Crystal record: ZrNb3C2N2 (Pm)

This crystal was derived from TaNb3C2N2 (Pm; itself made from NbN by substitution) by replacing Ta by Zr.

How was it computed?
We optimised the atoms and lattice with plane-wave r2SCAN in VASP, keeping the symmetry. For comparison we relaxed it with PBEsol (VASP) and the machine-learned potential MACE-MPA-0.

Computing times, on virtual CPUs of a shared server
Method | k-points | Work | Runs | Total CPU time
r2SCAN (VASP) | 8×13×7 | 4 cells of 8 atoms, relaxed | 22 | 2.7 h
PBEsol (VASP) | 8×13×7 | 4 cells of 8 atoms, relaxed | 23 | 1.8 h
LAK (VASP) | 8×13×7 | 4 cells of 8 atoms, fixed geometry | 14 | 86 min
MACE-MPA-0 | n/a | 4 cells of 8 atoms, relaxed, some with phonons and elastic constants | 215 | 2.4 min
This crystal was computed as one of a series. A total includes any relaxation, mostly from another method's geometry, and further runs for band edges, spin states, other properties or references, whose cells and meshes can differ.

The formation energy's elemental references include diamond-cubic C. The density of states is a broadened average over interpolated bands, and can be 20% or more from the value at the Fermi level itself.

Where are the atoms?
The crystal is monoclinic (Pm). Its primitive cell in POSCAR format:
ZrNb3C2N2
1.0
5.2911 0 -0.0217
0 3.0452 0
-0.0243 0 5.7543
C N Nb Zr
2 2 3 1
Direct
0.3379 0.5 0.9882
0.8177 0 0.4993
0.3401 0.5 0.51
0.8365 0 0.9998
0.1665 0 0.7518
0.6644 0.5 0.2519
0.665 0.5 0.7492
0.1719 0 0.2498

What does the calculation predict?
Method | Formation energy (eV/atom) | Volume per atom (Å³) | Bulk modulus (GPa) | Density of states at E_F (states/eV per atom)
r2SCAN | −0.847 | 11.59 | n/a | 0.53
PBEsol | −0.817 | 11.33 | n/a | 0.55
MACE-MPA-0 | −0.636 | 11.69 | 291 | n/a

It has no band gap in r2SCAN, and the states at the Fermi level are mainly Nb d and Zr d.

What is known of its stability?
At 0 K, MACE-MPA-0 finds no imaginary vibration in a supercell of 32 atoms.